Relaxed structures: Ir7Co

In Ir7Co, one Co atom in 4 was replaced by Ni, Cu or Pd. All runs used one cell of 32 atoms, in which the atoms and the lattice relaxed.

Ni substituting for Co in Ir7Co (Fm-3m), 1 in 4, spin-polarized, relaxed in r2SCAN:
{"group": "Pm-3m", "cell": {"a": 7.639}, "sites": [["Co", "3c", 0, 0.5, 0.5], ["Ir", "1b", 0.5, 0.5, 0.5], ["Ir", "3d", 0, 0, 0.5], ["Ir", "12i", 0, 0.2501, 0.2501], ["Ir", "12j", 0.2501, 0.2501, 0.5], ["Ni", "1a", 0, 0, 0]]}

Ni substituting for Co in Ir7Co (Fm-3m), 1 in 4, spin-polarized, relaxed in PBEsol:
{"group": "Pm-3m", "cell": {"a": 7.595}, "sites": [["Co", "3c", 0, 0.5, 0.5], ["Ir", "1b", 0.5, 0.5, 0.5], ["Ir", "3d", 0, 0, 0.5], ["Ir", "12i", 0, 0.2509, 0.2509], ["Ir", "12j", 0.2501, 0.2501, 0.5], ["Ni", "1a", 0, 0, 0]]}

Ni substituting for Co in Ir7Co (Fm-3m), 1 in 4, spin-polarized, relaxed in HSE06:
{"group": "Pm-3m", "cell": {"a": 7.619}, "sites": [["Co", "3c", 0, 0.5, 0.5], ["Ir", "1b", 0.5, 0.5, 0.5], ["Ir", "3d", 0, 0, 0.5], ["Ir", "12i", 0, 0.2489, 0.2489], ["Ir", "12j", 0.25, 0.25, 0.5], ["Ni", "1a", 0, 0, 0]]}

Cu substituting for Co in Ir7Co (Fm-3m), 1 in 4, spin-polarized, relaxed in r2SCAN:
{"group": "Pm-3m", "cell": {"a": 7.642}, "sites": [["Co", "3c", 0, 0.5, 0.5], ["Cu", "1a", 0, 0, 0], ["Ir", "1b", 0.5, 0.5, 0.5], ["Ir", "3d", 0, 0, 0.5], ["Ir", "12i", 0, 0.2514, 0.2514], ["Ir", "12j", 0.2501, 0.2501, 0.5]]}

Cu substituting for Co in Ir7Co (Fm-3m), 1 in 4, spin-polarized, relaxed in PBEsol:
{"group": "Pm-3m", "cell": {"a": 7.604}, "sites": [["Co", "3c", 0, 0.5, 0.5], ["Cu", "1a", 0, 0, 0], ["Ir", "1b", 0.5, 0.5, 0.5], ["Ir", "3d", 0, 0, 0.5], ["Ir", "12i", 0, 0.2518, 0.2518], ["Ir", "12j", 0.2501, 0.2501, 0.5]]}

Cu substituting for Co in Ir7Co (Fm-3m), 1 in 4, spin-polarized, relaxed in HSE06:
{"group": "Pm-3m", "cell": {"a": 7.62}, "sites": [["Co", "3c", 0, 0.5, 0.5], ["Cu", "1a", 0, 0, 0], ["Ir", "1b", 0.5, 0.5, 0.5], ["Ir", "3d", 0, 0, 0.5], ["Ir", "12i", 0, 0.2502, 0.2502], ["Ir", "12j", 0.2501, 0.2501, 0.5]]}

Pd substituting for Co in Ir7Co (Fm-3m), 1 in 4, spin-polarized, relaxed in r2SCAN:
{"group": "Pm-3m", "cell": {"a": 7.655}, "sites": [["Co", "3c", 0, 0.5, 0.5], ["Ir", "1b", 0.5, 0.5, 0.5], ["Ir", "3d", 0, 0, 0.5], ["Ir", "12i", 0, 0.2532, 0.2532], ["Ir", "12j", 0.2503, 0.2503, 0.5], ["Pd", "1a", 0, 0, 0]]}

Pd substituting for Co in Ir7Co (Fm-3m), 1 in 4, spin-polarized, relaxed in PBEsol:
{"group": "Pm-3m", "cell": {"a": 7.612}, "sites": [["Co", "3c", 0, 0.5, 0.5], ["Ir", "1b", 0.5, 0.5, 0.5], ["Ir", "3d", 0, 0, 0.5], ["Ir", "12i", 0, 0.2538, 0.2538], ["Ir", "12j", 0.2503, 0.2503, 0.5], ["Pd", "1a", 0, 0, 0]]}

Pd substituting for Co in Ir7Co (Fm-3m), 1 in 4, spin-polarized, relaxed in HSE06:
{"group": "Pm-3m", "cell": {"a": 7.633}, "sites": [["Co", "3c", 0, 0.5, 0.5], ["Ir", "1b", 0.5, 0.5, 0.5], ["Ir", "3d", 0, 0, 0.5], ["Ir", "12i", 0, 0.2515, 0.2515], ["Ir", "12j", 0.2501, 0.2501, 0.5], ["Pd", "1a", 0, 0, 0]]}
